Relaxed structures: FePt2Ni

In FePt2Ni, a fraction x of the Ni atoms was replaced by Ag. Every composition used one cell of 12 atoms with 3 of these sites, and the atoms and the lattice relaxed.

FePt2Ni (C2/m), spin-polarized, relaxed in PBE (VASP):
{"group": "C2/m", "cell": {"a": 5.466, "b": 5.466, "c": 3.681, "beta": 90.06}, "sites": [["Fe", "2a", 0, 0, 0], ["Ni", "2b", 0, 0.5, 0], ["Pt", "4f", 0.25, 0.25, 0.5]]}

Fe3Pt6Ni2Ag (C2/m), spin-polarized, relaxed in r2SCAN (VASP):
{"group": "C2/m", "cell": {"a": 9.243, "b": 5.53, "c": 6.623, "beta": 93.02}, "sites": [["Ag", "2c", 0, 0, 0.5], ["Fe", "2d", 0, 0.5, 0.5], ["Fe", "4i", 0.1671, 0, 0.1638], ["Ni", "4i", 0.1619, 0.5, 0.1762], ["Pt", "4f", 0.25, 0.25, 0.5], ["Pt", "8j", 0.0904, 0.2538, 0.844]]}

FePt2Ag (C2/m), spin-polarized, relaxed in PBE (VASP):
{"group": "C2/m", "cell": {"a": 5.678, "b": 5.679, "c": 3.816, "beta": 90.06}, "sites": [["Ag", "2b", 0, 0.5, 0], ["Fe", "2a", 0, 0, 0], ["Pt", "4f", 0.25, 0.25, 0.5]]}

FePt2Ag (C2/m), spin-polarized, relaxed in r2SCAN (VASP):
{"group": "C2/m", "cell": {"a": 5.664, "b": 5.67, "c": 3.77, "beta": 90.04}, "sites": [["Ag", "2b", 0, 0.5, 0], ["Fe", "2a", 0, 0, 0], ["Pt", "4f", 0.25, 0.25, 0.5]]}
